Crystal record: Au3Al5 (Pmmm)

Au3Al5 was built from Ag3Sn5 (Pmmm; itself made from Ag3In by substitution) by replacing Sn by Al, then replacing Ag by Au.

How was it computed?
r2SCAN: meta-GGA DFT (our DFT code), gave the structure
PBEsol: plane-wave DFT (our DFT code), relaxed for itself
MACE-MPA-0: machine-learned potential, relaxed for itself

Computing times, on virtual CPUs of a shared AMD EPYC server
Method | k-points | One run
r2SCAN (our DFT code) | 10×10×5 | 74 s on 1 CPU
r2SCAN (VASP) | 10×10×5 | not given
PBEsol (our DFT code) | 10×10×5 | 44 s on 1 CPU
MS2 (GPAW) | 10×10×5 | not given
MS-PBEl (VASP) | 10×10×5 | not given
HSE06 (our DFT code) | 8×8×4 | 63 s on 4 CPUs
MACE-MPA-0 | n/a | under 1 s on 1 CPU
One run is the wall time to compute the 8-atom cell from scratch, at fixed geometry with those k-points, plus any analysis of its bands, orbitals and charges, which differs between methods.

A machine-learned potential finds that this structure, once disturbed, distorts and gains at least 84 meV per atom. The density of states is a broadened average over interpolated bands, and can be 20% or more from the value at the Fermi level itself.

Where are the atoms?
The crystal is orthorhombic (Pmmm). Its primitive cell in JSON:
{"lattice_angstrom": [[3.9025, 0.0, 0.0], [0.0, 4.0506, 0.0], [0.0, 0.0, 8.2]], "species": ["Au", "Au", "Au", "Al", "Al", "Al", "Al", "Al"], "fractional": [[0.5, 0.5, 0.0], [0.5, 0.0, 0.2725], [0.5, 0.0, 0.7275], [0.0, 0.5, 0.2446], [0.0, 0.0, 0.0], [0.5, 0.5, 0.5], [0.0, 0.5, 0.7554], [0.0, 0.0, 0.5]]}

What does the calculation predict?
Formation energy (eV/atom): r2SCAN gives −0.175, PBEsol gives −0.217, MACE-MPA-0 gives −0.199
Volume per atom (Å³): r2SCAN gives 16.20, PBEsol gives 16.13, MACE-MPA-0 gives 16.41
Density of states at E_F (states/eV per atom): r2SCAN gives 0.32, PBEsol gives 0.34
Highest phonon at Γ (cm⁻¹): PBEsol gives 303, MACE-MPA-0 gives 278

It has no band gap in r2SCAN. It has none in HSE06 either.

What is known of its stability?
At 0 K, PBEsol finds it unstable against strain.